Relaxed structures: Pb2MgCdSn2Se6

Biaxial strain was applied to Pb2MgCdSn2Se6 in the (010) plane. Positive strain is tensile. Indices refer to the conventional cell of the ordered crystal (C2). The atoms and the rest of the lattice relaxed, so that the only stress is the imposed one.

Pb2MgCdSn2Se6 (C2), relaxed in PBEsol (GPAW):
{"group": "C2", "cell": {"a": 7.245, "b": 12.425, "c": 7.246, "beta": 110.54}, "sites": [["Cd", "2b", 0, 0.9134, 0.5], ["Mg", "2a", 0, 0.4162, 0], ["Pb", "2a", 0, 0.7482, 0], ["Pb", "2b", 0, 0.2484, 0.5], ["Se", "4c", 0.2406, 0.4222, 0.7605], ["Se", "4c", 0.2478, 0.2661, 0.2477], ["Se", "4c", 0.2499, 0.0661, 0.7501], ["Sn", "2a", 0, 0.0829, 0], ["Sn", "2b", 0, 0.5821, 0.5]]}

Pb2MgCdSn2Se6 (C2), -0.5% biaxial strain in the (010) plane, relaxed in HSE06 (VASP):
{"group": "C2", "cell": {"a": 7.279, "b": 12.661, "c": 7.281, "beta": 110.78}, "sites": [["Cd", "2b", 0, 0.9119, 0.5], ["Mg", "2a", 0, 0.4157, 0], ["Pb", "2a", 0, 0.7476, 0], ["Pb", "2b", 0, 0.2474, 0.5], ["Se", "4c", 0.2385, 0.423, 0.7612], ["Se", "4c", 0.2457, 0.2692, 0.2456], ["Se", "4c", 0.2491, 0.5668, 0.2491], ["Sn", "2a", 0, 0.08, 0], ["Sn", "2b", 0, 0.5794, 0.5]]}

Pb2MgCdSn2Se6 (C2), -0.5% biaxial strain in the (010) plane, relaxed in PBEsol (GPAW):
{"group": "C2", "cell": {"a": 7.209, "b": 12.475, "c": 7.21, "beta": 110.54}, "sites": [["Cd", "2b", 0, 0.9134, 0.5], ["Mg", "2a", 0, 0.4162, 0], ["Pb", "2a", 0, 0.7481, 0], ["Pb", "2b", 0, 0.2483, 0.5], ["Se", "4c", 0.2411, 0.4222, 0.7598], ["Se", "4c", 0.2474, 0.2662, 0.2474], ["Se", "4c", 0.2499, 0.5661, 0.2497], ["Sn", "2a", 0, 0.0829, 0], ["Sn", "2b", 0, 0.582, 0.5]]}

Pb2MgCdSn2Se6 (C2), -0.5% biaxial strain in the (010) plane, relaxed in r2SCAN (VASP):
{"group": "C2", "cell": {"a": 7.285, "b": 12.695, "c": 7.283, "beta": 110.79}, "sites": [["Cd", "2a", 0, 0.4118, 0], ["Mg", "2b", 0, 0.9158, 0.5], ["Pb", "2a", 0, 0.7471, 0], ["Pb", "2b", 0, 0.247, 0.5], ["Se", "4c", 0.2394, 0.9233, 0.2602], ["Se", "4c", 0.245, 0.7695, 0.7449], ["Se", "4c", 0.2489, 0.0667, 0.7487], ["Sn", "2a", 0, 0.0789, 0], ["Sn", "2b", 0, 0.5805, 0.5]]}

Pb2MgCdSn2Se6 (C2), -1% biaxial strain in the (010) plane, relaxed in HSE06 (VASP):
{"group": "C2", "cell": {"a": 7.242, "b": 12.713, "c": 7.244, "beta": 110.78}, "sites": [["Cd", "2b", 0, 0.9117, 0.5], ["Mg", "2a", 0, 0.4158, 0], ["Pb", "2a", 0, 0.7473, 0], ["Pb", "2b", 0, 0.2472, 0.5], ["Se", "4c", 0.2391, 0.4231, 0.7604], ["Se", "4c", 0.2453, 0.2695, 0.2452], ["Se", "4c", 0.2489, 0.5669, 0.2489], ["Sn", "2a", 0, 0.0799, 0], ["Sn", "2b", 0, 0.5792, 0.5]]}

Pb2MgCdSn2Se6 (C2), -1% biaxial strain in the (010) plane, relaxed in PBEsol (GPAW):
{"group": "C2", "cell": {"a": 7.173, "b": 12.526, "c": 7.174, "beta": 110.54}, "sites": [["Cd", "2b", 0, 0.9133, 0.5], ["Mg", "2a", 0, 0.4162, 0], ["Pb", "2a", 0, 0.7479, 0], ["Pb", "2b", 0, 0.2482, 0.5], ["Se", "4c", 0.2415, 0.4223, 0.7592], ["Se", "4c", 0.2471, 0.2663, 0.2471], ["Se", "4c", 0.2498, 0.5662, 0.2495], ["Sn", "2a", 0, 0.0829, 0], ["Sn", "2b", 0, 0.582, 0.5]]}

Pb2MgCdSn2Se6 (C2), -1% biaxial strain in the (010) plane, relaxed in r2SCAN (VASP):
{"group": "C2", "cell": {"a": 7.249, "b": 12.748, "c": 7.246, "beta": 110.79}, "sites": [["Cd", "2a", 0, 0.4117, 0], ["Mg", "2b", 0, 0.9159, 0.5], ["Pb", "2a", 0, 0.7469, 0], ["Pb", "2b", 0, 0.2467, 0.5], ["Se", "4c", 0.2398, 0.9234, 0.2597], ["Se", "4c", 0.2446, 0.7698, 0.7446], ["Se", "4c", 0.2488, 0.0668, 0.7485], ["Sn", "2a", 0, 0.0786, 0], ["Sn", "2b", 0, 0.5804, 0.5]]}

Pb2MgCdSn2Se6 (C2), -1.5% biaxial strain in the (010) plane, relaxed in HSE06 (VASP):
{"group": "C2", "cell": {"a": 7.205, "b": 12.766, "c": 7.208, "beta": 110.78}, "sites": [["Cd", "2b", 0, 0.9116, 0.5], ["Mg", "2a", 0, 0.4158, 0], ["Pb", "2a", 0, 0.747, 0], ["Pb", "2b", 0, 0.247, 0.5], ["Se", "4c", 0.2395, 0.4232, 0.7598], ["Se", "4c", 0.2449, 0.2697, 0.2448], ["Se", "4c", 0.2488, 0.567, 0.2487], ["Sn", "2a", 0, 0.0797, 0], ["Sn", "2b", 0, 0.579, 0.5]]}

Pb2MgCdSn2Se6 (C2), -1.5% biaxial strain in the (010) plane, relaxed in PBEsol (GPAW):
{"group": "C2", "cell": {"a": 7.137, "b": 12.578, "c": 7.138, "beta": 110.54}, "sites": [["Cd", "2b", 0, 0.9132, 0.5], ["Mg", "2a", 0, 0.4162, 0], ["Pb", "2a", 0, 0.7478, 0], ["Pb", "2b", 0, 0.2481, 0.5], ["Se", "4c", 0.2419, 0.4223, 0.7588], ["Se", "4c", 0.2469, 0.2665, 0.2468], ["Se", "4c", 0.2497, 0.5662, 0.2493], ["Sn", "2a", 0, 0.0829, 0], ["Sn", "2b", 0, 0.5819, 0.5]]}

Pb2MgCdSn2Se6 (C2), -1.5% biaxial strain in the (010) plane, relaxed in r2SCAN (VASP):
{"group": "C2", "cell": {"a": 7.212, "b": 12.803, "c": 7.21, "beta": 110.79}, "sites": [["Cd", "2a", 0, 0.4116, 0], ["Mg", "2b", 0, 0.9159, 0.5], ["Pb", "2a", 0, 0.7467, 0], ["Pb", "2b", 0, 0.2464, 0.5], ["Se", "4c", 0.2402, 0.9235, 0.2593], ["Se", "4c", 0.2443, 0.7701, 0.7442], ["Se", "4c", 0.2487, 0.0668, 0.7484], ["Sn", "2a", 0, 0.0783, 0], ["Sn", "2b", 0, 0.5802, 0.5]]}

Pb2MgCdSn2Se6 (C2), -1.5% biaxial strain in the (010) plane, other dimensions held, relaxed in HSE06 (VASP):
{"group": "C2", "cell": {"a": 7.205, "b": 12.612, "c": 7.208, "beta": 110.78}, "sites": [["Cd", "2b", 0, 0.9124, 0.5], ["Mg", "2a", 0, 0.416, 0], ["Pb", "2a", 0, 0.7477, 0], ["Pb", "2b", 0, 0.2474, 0.5], ["Se", "4c", 0.2393, 0.4228, 0.7598], ["Se", "4c", 0.245, 0.2685, 0.245], ["Se", "4c", 0.2483, 0.5663, 0.2483], ["Sn", "2a", 0, 0.0809, 0], ["Sn", "2b", 0, 0.5803, 0.5]]}

Pb2MgCdSn2Se6 (C2), -1.5% biaxial strain in the (010) plane, other dimensions held, relaxed in PBEsol (GPAW):
{"group": "C2", "cell": {"a": 7.137, "b": 12.425, "c": 7.138, "beta": 110.54}, "sites": [["Cd", "2b", 0, 0.9134, 0.5], ["Mg", "2a", 0, 0.4163, 0], ["Pb", "2a", 0, 0.7479, 0], ["Pb", "2b", 0, 0.2481, 0.5], ["Se", "4c", 0.2416, 0.4222, 0.7587], ["Se", "4c", 0.2467, 0.2659, 0.2466], ["Se", "4c", 0.2492, 0.566, 0.2489], ["Sn", "2a", 0, 0.0835, 0], ["Sn", "2b", 0, 0.5827, 0.5]]}

Pb2MgCdSn2Se6 (C2), -1.5% biaxial strain in the (010) plane, other dimensions held, relaxed in r2SCAN (VASP):
{"group": "C2", "cell": {"a": 7.212, "b": 12.643, "c": 7.21, "beta": 110.79}, "sites": [["Cd", "2a", 0, 0.4123, 0], ["Mg", "2b", 0, 0.9161, 0.5], ["Pb", "2a", 0, 0.7471, 0], ["Pb", "2b", 0, 0.2472, 0.5], ["Se", "4c", 0.24, 0.923, 0.2592], ["Se", "4c", 0.2445, 0.7686, 0.7444], ["Se", "4c", 0.2482, 0.0663, 0.748], ["Sn", "2a", 0, 0.08, 0], ["Sn", "2b", 0, 0.5814, 0.5]]}
